Crystal record: Sn2SbS2Br3 (Cmc21)

This crystal was modelled from Sn2SbS2I3 (Cmc21) by replacing I by Br.

How was it computed?
rev-vdW-DF2: plane-wave DFT (VASP), gave the structure
HSE06@PBE: hybrid DFT (GPAW), at the rev-vdW-DF2 geometry
TASK: meta-GGA DFT (GPAW), at the rev-vdW-DF2 geometry

Computing times, on virtual CPUs of a shared server
Method | k-points | One run
rev-vdW-DF2 (VASP) | 6×6×2 | not given
TASK (GPAW) | 6×6×2 | 33 min on 8 CPUs
HSE06@PBE (GPAW) | 4×4×1 | 8.2 min on 6 CPUs
One run is the wall time to compute the 16-atom cell from scratch, at fixed geometry with those k-points, plus any analysis of its bands, orbitals and charges, which differs between methods.

The HSE06@PBE k-mesh misses a band edge, which was reached by a step of 0.08 eV along the rev-vdW-DF2 bands. The formation energy's elemental references include the Br2 molecule and the S8 molecule. In rev-vdW-DF2, the valence edge lies off the points of symmetry and was only roughly located, which at times puts the hole mass 10% or more off.

Where are the atoms?
data_Sn2SbS2Br3
_symmetry_space_group_name_H-M 'Cmc21'
_symmetry_Int_Tables_number 36
_cell_length_a 4.122
_cell_length_b 13.993
_cell_length_c 16.29
_cell_angle_alpha 90
_cell_angle_beta 90
_cell_angle_gamma 90
loop_
_atom_site_label
_atom_site_fract_x
_atom_site_fract_y
_atom_site_fract_z
S1 0 0.3078 0.0823
S2 0 0.2285 0.4084
Sn1 0 0.0795 0.5073
Sn2 0 0.1706 0.9672
Sb1 0 0.2267 0.2173
Br1 0 0.14 0.7588
Br2 0 0.5968 0.1536
Br3 0 0.5183 0.3892

Sb has 4 Br at 2.86 to 2.94 and 2 S at 2.48 to 3.11 Å.

What does the calculation predict?
Property | rev-vdW-DF2 | HSE06@PBE | TASK
Band gap (eV) | 0.82 | 1.39 | 1.59
Formation energy (eV/atom) | −0.714 | n/a | n/a
Volume per atom (Å³) | 29.36 | n/a | n/a
Harmonic-mean electron mass (m_e) | 0.343 | n/a | 0.425
Harmonic-mean hole mass (m_e) | 1.90 | n/a | 1.55

In rev-vdW-DF2 the gap is indirect; the valence edge is mainly S p and Sn s.